Computed properties of HfNi5Al4 (P4/mmm)

This crystal was derived from ScNi5Al4 (P4/mmm) by replacing Sc by Hf.

Method
We optimised the atoms and lattice with plane-wave r2SCAN, keeping the symmetry. For comparison we relaxed it with the hybrid HSE06.

Computing times, on virtual CPUs of a shared Intel Xeon server
Method | k-points | One run
r2SCAN | 12×12×2 | 1.8 min on 1 CPU
r2SCAN+rVV10 | 12×12×2 | 92 s on 1 CPU
HSE06 | 11×11×2 | 2.7 min on 6 CPUs
HISS+SOC | 11×11×2 | 5.6 min on 16 CPUs
One run is the wall time to compute the 10-atom cell from scratch, at fixed geometry with those k-points, plus any analysis of its bands, orbitals and charges, which differs between methods.

The properties listed below are for a state with no moment on Ni. The resistivity is only the part that phonons cause in a perfect, ordered crystal, by the Boltzmann equation with harmonic phonons and no thermal expansion. In tests, half of 74 compounds measured 1.1 to 2 times r2SCAN's value, or 1.2 to 2.1 times PBEsol's, in part from their defects. A quarter measured more, carbides often several times as much, and a few about a third less than was computed. Spin-orbit coupling is left out, and can matter with Hf: in tests with Ta, W, Re, Ir and Pt, leaving it out put the resistivity 4 to 36% low. The mean over directions is the inverse of the mean conductivity, and is near a polycrystal's value. HSE06 tends to make a metal's bands too wide and its moments too large, so a GGA is often nearer to measurement.

Structure
data_HfNi5Al4
_symmetry_space_group_name_H-M 'P4/mmm'
_symmetry_Int_Tables_number 123
_cell_length_a 2.907
_cell_length_b 2.907
_cell_length_c 14.804
_cell_angle_alpha 90
_cell_angle_beta 90
_cell_angle_gamma 90
loop_
_atom_site_label
_atom_site_fract_x
_atom_site_fract_y
_atom_site_fract_z
Al1 0 0 0.2152
Al2 0 0 0.4057
Hf1 0 0 0
Ni1 0.5 0.5 0.5
Ni2 0.5 0.5 0.1229
Ni3 0.5 0.5 0.3121

Properties
Formation energy (eV/atom): r2SCAN gives −0.607, HSE06 gives −0.628
Volume per atom (Å³): r2SCAN gives 12.51, HSE06 gives 12.57
Resistivity from phonons at 300 K (mean over directions), in μΩ cm: r2SCAN gives 12.1

It has no band gap in r2SCAN. It has none in HSE06 or HISS+SOC either.

Stability
At 0 K, r2SCAN finds no imaginary vibration in a supercell of 500 atoms.